Relaxed structures: Si3N4

One point defect at a time was put into Si3N4: N vacancy (site 1 of 4); Si-on-N antisite (site 4 of 4); Si vacancy (site 2 of 2). The perfect cell has 28 atoms. Its lattice was held, and the atoms relaxed.

A neutral N vacancy (site 1 of 4) in Si3N4 (P31c), 28-atom cell, spin-polarized, relaxed in PBEsol (VASP):
27
Lattice="0 0 5.6348 7.7738 0 0 -3.8869 6.7323 0" pbc="T T T"
N 0.002 4.438 0.886
Si -1.614 3.843 1.102
Si 0.254 6.149 1.099
N 6.391 2.129 1.268
Si 1.307 3.327 1.261
N -1.404 6.694 1.307
N 2.611 4.569 1.374
Si -0.314 1.738 2.595
N -2.225 4.431 2.634
N 1.043 6.436 2.633
N 0.008 0.026 2.727
Si -2.251 6.164 2.736
Si 2.574 5.613 2.77
N 3.93 2.25 3.65
Si 4.114 0.55 3.908
Si 5.266 3.311 3.92
Si 2.351 2.922 3.968
N 2.456 0.051 4.119
N -1.181 2.162 4.071
N 2.686 4.625 4.178
N 4.938 0.25 5.416
N 5.056 4.155 5.445
Si 6.45 1.132 5.497
N 1.733 2.314 5.525
N -0.004 0.011 5.583
Si 1.638 0.579 5.567
Si 3.551 5.03 5.615

A neutral Si-on-N antisite (site 4 of 4) in Si3N4 (P31c), 28-atom cell, spin-polarized, relaxed in PBEsol (VASP):
{"group": "P3", "cell": {"a": 7.774, "c": 5.635}, "sites": [["N", "1a", 0, 0, 0.494], ["N", "1a", 0, 0, 0.9999], ["N", "1b", "1/3", "2/3", 0.1141], ["N", "3d", 0.0083, 0.3191, 0.7522], ["N", "3d", 0.0865, 0.6734, 0.4721], ["N", "3d", 0.3264, 0.0103, 0.2431], ["N", "3d", 0.3856, 0.3457, 0.974], ["Si", "1c", "2/3", "1/3", 0.5079], ["Si", "3d", 0.0769, 0.2528, 0.4938], ["Si", "3d", 0.088, 0.5718, 0.1973], ["Si", "3d", 0.254, 0.0884, 0.9948], ["Si", "3d", 0.4926, 0.4429, 0.6981]]}

A neutral Si vacancy (site 2 of 2) in Si3N4 (P31c), 28-atom cell, spin-polarized, relaxed in PBEsol (VASP):
27
Lattice="0 0 5.6348 7.7738 0 0 -3.8869 6.7323 0" pbc="T T T"
N -0.037 4.446 0.819
Si 1.359 3.444 1.089
Si -1.633 3.786 1.11
Si 0.209 6.153 1.111
N 2.459 0.003 1.324
N 2.62 4.617 1.321
N 6.425 2.134 1.47
N 1.233 2.582 2.606
N -2.26 4.452 2.629
N 1.01 6.408 2.637
Si -0.289 1.727 2.736
Si 2.542 5.612 2.746
Si -2.259 6.176 2.742
N 7.758 0.012 2.795
N 3.946 2.229 3.649
Si 4.131 0.531 3.928
Si 2.35 2.881 3.914
Si 5.265 3.316 3.931
N 2.453 0.069 4.107
N -1.099 2.348 4.104
N 2.678 4.579 4.118
N 4.886 0.092 5.397
N 1.72 2.337 5.445
N 5.013 4.107 5.467
Si 1.648 0.608 5.555
Si 3.537 5.044 5.56
N -3.818 6.699 5.614
